Computed properties of NaLaAuP (F-43m)

This crystal was built from NaLaAuBi (F-43m) by replacing Bi by P.

Method
The geometry is from r2SCAN (VASP, 450 eV cutoff) under symmetry constraints. Values from PBEsol (VASP) and the machine-learned potential PET-OMat-S follow a separate relaxation.

Computing times, on virtual CPUs of a shared Intel Xeon server
Method | k-points | One run
r2SCAN (VASP) | 6×6×6 | not given
PBEsol (VASP) | 6×6×6 | not given
MGGAC (VASP) | 6×6×6 | not given
SCAN (GPAW) | 6×6×6 | 2.3 min on 2 CPUs
HSE06 (VASP) | 4×4×4 | not given
HSEsol (VASP) | 4×4×4 | not given
PET-OMat-S | n/a | under 1 s on 1 CPU
One run is the wall time to compute the 4-atom cell from scratch, at fixed geometry with those k-points, plus any analysis of its bands, orbitals and charges, which differs between methods.

The formation energy's elemental references include orthorhombic P. For the thermal conductivity, force constants were fitted to randomly displaced supercells, with k-meshes of their own, for the phonons' Boltzmann equation with three-phonon, four-phonon and isotope scattering. The crystal is perfect, ordered and at its 0 K volume, and conduction and scattering by electrons are left out. With r2SCAN or PBEsol, half of about 90 measured crystals came within a fifth and nine in ten within a factor of 2, not counting the softest and most anharmonic, for which no value is given. Heat that tunnels between modes is added, by Wigner's formula. Where no program gave Born charges under r2SCAN, PBEsol's were used, which in eleven tests changed a value by up to 4%. A learned potential lacks long-range dipole forces, and is typically 10 to 25% from DFT.

Structure
The crystal is cubic, F-43m (No. 216), with a = 7.182 Å. Its sites are Na 4a (0, 0, 0); La 4b (0, 0, 1/2); Au 4c (1/4, 1/4, 1/4); P 4d (1/4, 1/4, 3/4).

Stability
At 0 K, PBEsol finds no imaginary vibration at the zone centre.

Properties
Property | r2SCAN | PBEsol | PET-OMat-S
Band gap (eV) | 0.60 | 0.33 | n/a
Formation energy (eV/atom) | −0.906 | −0.737 | −0.790
Volume per atom (Å³) | 23.15 | 22.30 | 23.43
Mean lattice thermal conductivity at 300 K (W/(m K)) | 1.05 | n/a | 1.06
Bulk modulus (GPa) | n/a | 65 | 57

In r2SCAN the gap is indirect; the valence edge is mainly P p and Au s.